Ge2Au2Te5 (P-3m1)

Ge2Au2Te5 was built from Ge2Sb2Te5 (P-3m1) by replacing Sb by Au.

Method
VASP relaxed the cell in rev-vdW-DF2, with PBE PAW potentials (Ge_d, Te, Au), a 500 eV cutoff, Gaussian smearing of 0.1 eV.

Computing times, on virtual CPUs of a shared server
Method | k-points | One run
rev-vdW-DF2 (VASP) | 9×9×2 | 2.4 min on 8 CPUs
r2SCAN+rVV10 (VASP) | 9×9×2 | 6.8 min on 4 CPUs
HSE06 (VASP) | 5×5×1 | 8.1 min on 4 CPUs
One run is the wall time to compute the 9-atom cell from scratch, at fixed geometry with those k-points, plus any analysis of its bands, orbitals and charges, which differs between methods.

A machine-learned potential finds that this structure, once disturbed, distorts and gains at least 16 meV per atom. The density of states is a broadened average over interpolated bands, and can be 20% or more from the value at the Fermi level itself.

Properties
Property | rev-vdW-DF2
Formation energy (eV/atom) | −0.053
Volume per atom (Å³) | 25.72
Density of states at E_F (states/eV per atom) | 0.41

It has no band gap in rev-vdW-DF2. With 12×12×3 k-points in place of 9×9×2, rev-vdW-DF2 gives a density of states at E_F of 0.48 states/eV per atom.

Structure
data_Ge2Au2Te5
_symmetry_space_group_name_H-M 'P-3m1'
_symmetry_Int_Tables_number 164
_cell_length_a 4.193
_cell_length_b 4.193
_cell_length_c 15.203
_cell_angle_alpha 90
_cell_angle_beta 90
_cell_angle_gamma 120
loop_
_atom_site_label
_atom_site_fract_x
_atom_site_fract_y
_atom_site_fract_z
Ge1 0.3333 0.6667 0.1135
Au1 0 0 0.3327
Te1 0 0 0
Te2 0.6667 0.3333 0.2251
Te3 0.3333 0.6667 0.4312